Relaxed structures: Zr7CrN8

One point defect at a time was put into Zr7CrN8: Zr vacancy (site 1 of 4); Cr-on-Zr antisite (site 1 of 4). The perfect cell has 48 atoms. Its lattice was held, and the atoms relaxed.

Zr7CrN8 (R-3m), spin-polarized, relaxed in r2SCAN:
{"group": "R-3m", "cell": {"a": 3.217, "c": 62.398}, "sites": [["Cr", "3b", 0, 0, 0.5], ["N", "6c", 0, 0, 0.0639], ["N", "6c", 0, 0, 0.1843], ["N", "6c", 0, 0, 0.312], ["N", "6c", 0, 0, 0.4405], ["Zr", "3a", 0, 0, 0], ["Zr", "6c", 0, 0, 0.1279], ["Zr", "6c", 0, 0, 0.2479], ["Zr", "6c", 0, 0, 0.3761]]}

Zr7CrN8 (R-3m), spin-polarized, relaxed in PBEsol:
{"group": "R-3m", "cell": {"a": 3.199, "c": 61.403}, "sites": [["Cr", "3b", 0, 0, 0.5], ["N", "6c", 0, 0, 0.0644], ["N", "6c", 0, 0, 0.1835], ["N", "6c", 0, 0, 0.3118], ["N", "6c", 0, 0, 0.4412], ["Zr", "3a", 0, 0, 0], ["Zr", "6c", 0, 0, 0.1293], ["Zr", "6c", 0, 0, 0.2475], ["Zr", "6c", 0, 0, 0.3765]]}

A neutral Zr vacancy (site 1 of 4) in Zr7CrN8 (R-3m), 48-atom cell, spin-polarized, relaxed in r2SCAN:
47
Lattice="-4.8254 -2.786 0 -4.8254 2.786 0 1.6085 -0.9287 -20.7994" pbc="T T T"
N -6.433 -0.001 -19.506
N -3.216 0 -19.506
N 0 0 -19.476
Zr -3.23 -1.865 -18.167
Zr -4.825 0.944 -18.167
Zr -1.594 0.92 -18.163
N -4.825 -0.927 -16.826
N -1.61 -0.93 -16.826
N -3.215 1.856 -16.826
Zr -6.434 0.001 -15.485
Zr -3.218 -0.001 -15.485
Zr 0.001 -0.001 -15.464
N -3.213 -1.855 -14.124
N -4.825 0.925 -14.124
N -1.611 0.93 -14.123
Zr -4.824 -0.927 -12.825
Zr -1.609 -0.931 -12.825
Zr -3.217 1.857 -12.825
N -6.434 -0.003 -11.495
N -3.214 0.001 -11.495
N -0.003 0.001 -11.497
Cr -3.216 -1.856 -10.381
Cr -4.826 0.927 -10.381
Cr -1.609 0.929 -10.394
N -4.821 -0.925 -9.282
N -1.609 -0.934 -9.282
N -3.222 1.86 -9.282
Zr -0.021 0.012 -7.951
Zr -6.435 -0.022 -7.948
Zr -3.198 0.012 -7.948
N -1.608 0.929 -6.673
N -3.218 -1.857 -6.642
N -4.826 0.929 -6.642
Zr -4.889 -0.966 -5.274
Zr -1.608 -0.855 -5.274
Zr -3.155 1.821 -5.276
N -3.292 -0.043 -4.02
N 0.075 -0.043 -4.02
N -6.434 0.087 -4.02
Zr -3.217 -1.858 -2.673
Zr -4.825 0.93 -2.673
N -1.608 -1.019 -1.298
N -4.747 -0.884 -1.298
N -3.295 1.902 -1.299
Zr -6.434 -0.06 -0.047
Zr -3.165 0.03 -0.047
Zr -0.05 0.029 -0.046

A neutral Zr vacancy (site 1 of 4) in Zr7CrN8 (R-3m), 48-atom cell, spin-polarized, relaxed in PBEsol:
47
Lattice="-4.7987 -2.7705 0 -4.7987 2.7705 0 1.5996 -0.9235 -20.4677" pbc="T T T"
N -6.398 -0.001 -19.189
N -3.198 0 -19.189
N 0 0 -19.154
Zr -3.205 -1.851 -17.847
Zr -4.799 0.93 -17.847
Zr -1.593 0.92 -17.845
N -4.799 -0.922 -16.526
N -1.601 -0.924 -16.526
N -3.197 1.846 -16.526
Zr -6.398 0.001 -15.215
Zr -3.2 -0.001 -15.215
Zr 0.001 0 -15.204
N -1.601 0.924 -13.85
N -3.198 -1.846 -13.85
N -4.799 0.922 -13.85
Zr -4.798 -0.923 -12.536
Zr -1.6 -0.924 -12.536
Zr -3.2 1.847 -12.536
N -6.398 0 -11.268
N -3.199 0 -11.268
N 0 0 -11.269
Cr -3.198 -1.846 -10.217
Cr -4.799 0.923 -10.217
Cr -1.6 0.924 -10.228
N -4.796 -0.922 -9.181
N -1.6 -0.927 -9.181
N -3.203 1.849 -9.18
Zr -6.399 -0.009 -7.91
Zr -3.192 0.005 -7.91
Zr -0.008 0.005 -7.913
N -3.2 -1.847 -6.582
N -4.799 0.925 -6.582
N -1.599 0.923 -6.617
Zr -4.851 -0.953 -5.22
Zr -1.6 -0.864 -5.22
Zr -3.149 1.818 -5.221
N -3.258 -0.034 -3.988
N 0.058 -0.034 -3.987
N -6.398 0.068 -3.988
Zr -3.199 -1.847 -2.645
Zr -4.798 0.924 -2.645
N -1.599 -0.998 -1.288
N -4.734 -0.886 -1.288
N -3.263 1.884 -1.289
Zr -6.398 -0.054 -0.048
Zr -3.152 0.027 -0.048
Zr -0.046 0.026 -0.047

A neutral Cr-on-Zr antisite (site 1 of 4) in Zr7CrN8 (R-3m), 48-atom cell, spin-polarized, relaxed in r2SCAN:
48
Lattice="-4.8254 -2.786 0 -4.8254 2.786 0 1.6085 -0.9287 -20.7994" pbc="T T T"
N -6.434 0 -19.509
N -3.217 0 -19.509
N -0.001 0 -19.496
Zr -3.221 -1.859 -18.172
Zr -4.826 0.933 -18.172
Zr -1.605 0.927 -18.172
N -4.826 -0.926 -16.835
N -1.611 -0.93 -16.835
N -3.215 1.856 -16.835
Zr -6.434 0 -15.484
Zr -3.217 0 -15.484
Zr 0 0 -15.479
N -3.216 -1.856 -14.123
N -4.826 0.927 -14.123
N -1.61 0.929 -14.122
Zr -4.825 -0.927 -12.822
Zr -1.609 -0.929 -12.822
Zr -3.218 1.858 -12.822
N -6.434 -0.001 -11.493
N -3.216 0.001 -11.493
N -0.002 0.001 -11.494
Cr -3.217 -1.857 -10.383
Cr -4.826 0.928 -10.383
Cr -1.609 0.929 -10.384
N -4.822 -0.927 -9.276
N -1.608 -0.933 -9.276
N -3.221 1.86 -9.276
Zr -6.433 -0.01 -7.946
Zr -3.208 0.004 -7.946
Zr -0.008 0.004 -7.946
N -1.609 0.929 -6.657
N -3.217 -1.857 -6.638
N -4.825 0.929 -6.638
Zr -4.856 -0.946 -5.295
Zr -1.609 -0.894 -5.295
Zr -3.187 1.84 -5.293
N -6.434 -0.067 -3.922
N -3.159 0.033 -3.922
N -0.057 0.033 -3.922
Zr -3.216 -1.857 -2.67
Zr -4.825 0.928 -2.67
Cr -1.603 0.925 -2.656
N -4.883 -0.962 -1.401
N -1.608 -0.863 -1.401
N -3.159 1.824 -1.402
Zr -6.433 -0.024 -0.031
Zr -3.196 0.012 -0.031
Zr -0.022 0.013 -0.031

A neutral Cr-on-Zr antisite (site 1 of 4) in Zr7CrN8 (R-3m), 48-atom cell, spin-polarized, relaxed in PBEsol:
48
Lattice="-4.7987 -2.7705 0 -4.7987 2.7705 0 1.5996 -0.9235 -20.4677" pbc="T T T"
N -6.398 0 -19.195
N -3.199 0 -19.195
N 0 0 -19.19
Zr -3.2 -1.848 -17.863
Zr -4.799 0.925 -17.863
Zr -1.598 0.923 -17.863
N -4.799 -0.922 -16.539
N -1.601 -0.924 -16.539
N -3.197 1.846 -16.539
Zr -6.398 0 -15.213
Zr -3.199 0 -15.213
Zr 0 0 -15.211
N -3.199 -1.847 -13.854
N -4.799 0.923 -13.854
N -1.6 0.924 -13.854
Zr -4.798 -0.923 -12.537
Zr -1.599 -0.924 -12.537
Zr -3.2 1.847 -12.537
N -6.398 -0.001 -11.264
N -3.198 0 -11.264
N -0.001 0 -11.264
Cr -3.199 -1.847 -10.216
Cr -4.799 0.923 -10.216
Cr -1.6 0.924 -10.222
N -4.796 -0.922 -9.168
N -1.6 -0.927 -9.168
N -3.202 1.849 -9.168
Zr -6.398 -0.008 -7.895
Zr -3.192 0.004 -7.895
Zr -0.006 0.004 -7.894
N -3.199 -1.847 -6.572
N -4.799 0.923 -6.572
N -1.599 0.923 -6.586
Zr -4.825 -0.938 -5.226
Zr -1.6 -0.894 -5.226
Zr -3.173 1.832 -5.226
N -6.398 -0.061 -3.89
N -3.146 0.03 -3.89
N -0.053 0.031 -3.89
Zr -3.199 -1.847 -2.651
Zr -4.799 0.924 -2.651
Cr -1.6 0.924 -2.626
N -4.851 -0.954 -1.387
N -1.6 -0.863 -1.387
N -3.147 1.817 -1.387
Zr -6.398 -0.018 -0.042
Zr -3.183 0.009 -0.042
Zr -0.016 0.009 -0.042
